Relaxed structures: Mg2RuFeO6

One point defect at a time was put into Mg2RuFeO6: Mg vacancy (site 1 of 2); Ru-on-Fe antisite; Li interstitial. The perfect cell has 40 atoms. Its lattice was held, and the atoms relaxed.

Mg2RuFeO6 (R3), spin-polarized, relaxed in r2SCAN:
{"group": "R3", "cell": {"a": 5.081, "c": 13.666}, "sites": [["Fe", "3a", 0, 0, 0.2118], ["Mg", "3a", 0, 0, 0.0011], ["Mg", "3a", 0, 0, 0.4979], ["O", "9b", 0.0383, 0.3429, 0.7735], ["O", "9b", 0.0401, 0.6832, 0.2752], ["Ru", "3a", 0, 0, 0.703]]}

Mg2RuFeO6 (R3), spin-polarized, relaxed in PBEsol (doubtful):
{"group": "R3", "cell": {"a": 5.058, "c": 13.543}, "sites": [["Fe", "3a", 0, 0, 0.2105], ["Mg", "3a", 0, 0, 0.0002], ["Mg", "3a", 0, 0, 0.4975], ["O", "9b", 0.043, 0.692, 0.2751], ["O", "9b", 0.0435, 0.3484, 0.7741], ["Ru", "3a", 0, 0, 0.7041]]}

A neutral Mg vacancy (site 1 of 2) in Mg2RuFeO6 (R3), 40-atom cell, spin-polarized, relaxed in PBEsol (doubtful):
{"group": "R3", "cell": {"a": 10.117, "c": 13.543}, "sites": [["Fe", "3a", 0, 0, 0.8015], ["Fe", "9b", 0.0034, 0.4978, 0.7896], ["Mg", "3a", 0, 0, 0.507], ["Mg", "9b", 0.1661, 0.3336, 0.836], ["Mg", "9b", 0.1677, 0.8302, 0.3353], ["O", "9b", 0.0215, 0.8474, 0.2268], ["O", "9b", 0.0236, 0.172, 0.7263], ["O", "9b", 0.0237, 0.3466, 0.2265], ["O", "9b", 0.0261, 0.6708, 0.7238], ["O", "9b", 0.1412, 0.4689, 0.7236], ["O", "9b", 0.1466, 0.6709, 0.2262], ["O", "9b", 0.1577, 0.0124, 0.394], ["O", "9b", 0.1625, 0.1413, 0.881], ["Ru", "3a", 0, 0, 0.297], ["Ru", "9b", 0.1716, 0.3433, 0.6294]]}

A neutral Mg vacancy (site 1 of 2) in Mg2RuFeO6 (R3), 40-atom cell, spin-polarized, relaxed in r2SCAN (second run) (doubtful):
{"group": "R3", "cell": {"a": 10.209, "c": 13.746}, "sites": [["Fe", "3a", 0, 0, 0.7883], ["Fe", "9b", 0.0016, 0.4986, 0.7871], ["Mg", "3a", 0, 0, 0.5056], ["Mg", "9b", 0.1672, 0.3347, 0.8346], ["Mg", "9b", 0.1674, 0.8309, 0.3333], ["O", "9b", 0.0004, 0.8159, 0.5645], ["O", "9b", 0.0196, 0.8485, 0.2272], ["O", "9b", 0.02, 0.3465, 0.2274], ["O", "9b", 0.0231, 0.178, 0.7251], ["O", "9b", 0.0233, 0.6753, 0.7243], ["O", "9b", 0.1476, 0.467, 0.7232], ["O", "9b", 0.1547, 0.0085, 0.3928], ["O", "9b", 0.1701, 0.1489, 0.8875], ["Ru", "3a", 0, 0, 0.2978], ["Ru", "9b", 0.1709, 0.3441, 0.6295]]}

A neutral Ru-on-Fe antisite in Mg2RuFeO6 (R3), 40-atom cell, spin-polarized, relaxed in r2SCAN (doubtful):
{"group": "R3", "cell": {"a": 10.162, "c": 13.666}, "sites": [["Fe", "9b", 0.1673, 0.8325, 0.1211], ["Mg", "3a", 0, 0, 0.0054], ["Mg", "3a", 0, 0, 0.5016], ["Mg", "9b", 0.0013, 0.5015, 0.9974], ["Mg", "9b", 0.1687, 0.8311, 0.8351], ["O", "9b", 0.0176, 0.1744, 0.7246], ["O", "9b", 0.0182, 0.3468, 0.2262], ["O", "9b", 0.0204, 0.6786, 0.7242], ["O", "9b", 0.021, 0.848, 0.2266], ["O", "9b", 0.154, 0.6735, 0.2258], ["O", "9b", 0.1542, 0.0082, 0.3908], ["O", "9b", 0.1566, 0.4784, 0.7251], ["O", "9b", 0.1591, 0.1478, 0.8922], ["Ru", "3a", 0, 0, 0.2964], ["Ru", "3a", 0, 0, 0.7987], ["Ru", "9b", 0.0031, 0.5008, 0.2971]]}

A neutral Ru-on-Fe antisite in Mg2RuFeO6 (R3), 40-atom cell, spin-polarized, relaxed in PBEsol (doubtful):
{"group": "R3", "cell": {"a": 10.117, "c": 13.543}, "sites": [["Fe", "9b", 0.1675, 0.8319, 0.1238], ["Mg", "3a", 0, 0, 0.0061], ["Mg", "3a", 0, 0, 0.5032], ["Mg", "9b", 0.0017, 0.5015, 0.9985], ["Mg", "9b", 0.168, 0.3381, 0.8357], ["O", "9b", 0.0175, 0.1728, 0.7226], ["O", "9b", 0.021, 0.3478, 0.225], ["O", "9b", 0.0217, 0.6748, 0.7248], ["O", "9b", 0.0226, 0.8481, 0.2256], ["O", "9b", 0.153, 0.4781, 0.7252], ["O", "9b", 0.153, 0.6747, 0.2254], ["O", "9b", 0.1577, 0.0125, 0.3915], ["O", "9b", 0.1593, 0.148, 0.8901], ["Ru", "3a", 0, 0, 0.2967], ["Ru", "3a", 0, 0, 0.7985], ["Ru", "9b", 0.0006, 0.5007, 0.2971]]}

A neutral Li interstitial in Mg2RuFeO6 (R3), 40-atom cell, spin-polarized, relaxed in r2SCAN (doubtful):
{"group": "R3", "cell": {"a": 10.162, "c": 13.666}, "sites": [["Fe", "3a", 0, 0, 0.7796], ["Fe", "9b", 0.0025, 0.5021, 0.7899], ["Li", "3a", 0, 0, 0.1419], ["Mg", "3a", 0, 0, 0.5057], ["Mg", "3a", 0, 0, 0.9782], ["Mg", "9b", 0.0022, 0.5015, 0.9985], ["Mg", "9b", 0.1659, 0.8318, 0.8354], ["O", "9b", 0.0173, 0.3448, 0.2289], ["O", "9b", 0.0197, 0.8487, 0.2273], ["O", "9b", 0.021, 0.6777, 0.7242], ["O", "9b", 0.0212, 0.1814, 0.7241], ["O", "9b", 0.1526, 0.6721, 0.2289], ["O", "9b", 0.1587, 0.0083, 0.3972], ["O", "9b", 0.1632, 0.1476, 0.8884], ["O", "9b", 0.1685, 0.4896, 0.7255], ["Ru", "3a", 0, 0, 0.3094], ["Ru", "9b", 0.1669, 0.832, 0.6293]]}

A neutral Li interstitial in Mg2RuFeO6 (R3), 40-atom cell, spin-polarized, relaxed in PBEsol (doubtful):
{"group": "R3", "cell": {"a": 10.117, "c": 13.543}, "sites": [["Fe", "3a", 0, 0, 0.7809], ["Fe", "9b", 0.0011, 0.501, 0.7916], ["Li", "3a", 0, 0, 0.1416], ["Mg", "3a", 0, 0, 0.511], ["Mg", "3a", 0, 0, 0.9772], ["Mg", "9b", 0.0016, 0.5018, 0.9991], ["Mg", "9b", 0.1664, 0.8317, 0.8357], ["O", "9b", 0.019, 0.8498, 0.2282], ["O", "9b", 0.0194, 0.3445, 0.2273], ["O", "9b", 0.022, 0.6733, 0.724], ["O", "9b", 0.0223, 0.1789, 0.7229], ["O", "9b", 0.1517, 0.6747, 0.2275], ["O", "9b", 0.1598, 0.0103, 0.3979], ["O", "9b", 0.1625, 0.1468, 0.8861], ["O", "9b", 0.1653, 0.4897, 0.7252], ["Ru", "3a", 0, 0, 0.3116], ["Ru", "9b", 0.1676, 0.8318, 0.6293]]}
